Relaxed structures: HgS

One point defect at a time was put into HgS: Hg vacancy; S interstitial; Hg interstitial. The perfect cell has 32 atoms. Its lattice was held, and the atoms relaxed.

A neutral Hg vacancy in HgS (F-43m), 32-atom cell, spin-polarized, relaxed in PBEsol (VASP):
{"group": "I-43m", "cell": {"a": 11.778}, "sites": [["Hg", "6b", 0, 0, 0.5], ["Hg", "24g", 0.0062, 0.2444, 0.7556], ["S", "8c", 0.1162, 0.1162, 0.8838], ["S", "24g", 0.1254, 0.374, 0.626]]}

A neutral S interstitial in HgS (F-43m), 32-atom cell, spin-polarized, relaxed in PBEsol (VASP):
33
Lattice="5.889 -5.889 -5.889 5.889 5.889 5.889 5.889 -5.889 5.889" pbc="T T T"
S 6.442 -4.913 -3.974
S 10.209 -10.184 -1.514
S 7.457 -7.219 -1.546
Hg 5.816 -5.798 -0.183
Hg 8.585 -3.081 -0.087
Hg 11.195 -0.205 -0.148
Hg 2.824 -2.801 0.039
Hg 11.684 -5.835 0.128
S 2.393 0.979 1.029
S 4.648 -1.682 1.423
S 10.186 -7.306 1.495
S 7.361 -4.578 1.473
S 13.249 -4.387 1.473
S 10.075 -1.682 1.521
S 7.361 1.436 1.472
Hg 11.896 -2.802 2.908
Hg 11.75 -8.605 2.972
Hg 6.129 -3.088 3.036
Hg 8.887 0.016 2.975
Hg 8.913 -5.794 3.124
Hg 3.537 -0.197 3.089
S 13.307 -7.277 4.36
S 10.428 -4.295 4.404
S 10.183 1.592 4.435
S 7.27 -7.22 4.485
S 7.303 -1.388 4.469
S 4.511 1.597 4.465
Hg 11.728 -5.875 5.855
Hg 14.563 -2.878 5.911
Hg 8.857 -2.711 5.863
S 10.427 -1.416 7.338
Hg 8.931 0.057 8.703
Hg 11.932 -2.881 8.812

A neutral Hg interstitial in HgS (F-43m), 32-atom cell, relaxed in PBEsol (VASP):
33
Lattice="5.889 -5.889 -5.889 5.889 5.889 5.889 5.889 -5.889 5.889" pbc="T T T"
Hg 5.894 -2.94 -2.784
Hg 8.814 -5.908 -1.491
S 7.458 -1.518 -1.464
S 10.475 -4.25 -1.262
Hg 11.866 -5.925 0.188
Hg 8.813 -2.856 0.197
S 4.59 -1.64 1.258
S 7.33 -4.377 1.547
S 10.356 -1.375 1.479
Hg 2.928 0.017 1.49
S 7.323 1.371 1.478
S 10.347 -7.393 1.551
Hg 11.784 -2.948 2.785
Hg 8.828 -5.89 2.945
Hg 14.698 -5.89 2.944
Hg 8.836 -0.003 2.943
Hg 5.899 -2.951 3.109
S 10.345 -4.384 4.337
S 16.09 -4.378 4.404
S 7.323 -1.372 4.412
S 10.354 1.374 4.408
S 13.053 -1.675 4.678
Hg 11.868 -5.849 5.697
Hg 8.893 -2.841 5.681
Hg 8.813 2.854 5.693
Hg 14.782 -3.048 6.1
Hg 11.676 0.048 6.102
S 7.167 -4.216 7.104
S 10.204 -1.51 7.375
S 7.457 1.517 7.353
Hg 11.791 -2.937 8.67
S 13.22 -1.512 10.233
Hg 11.677 -0.043 11.565
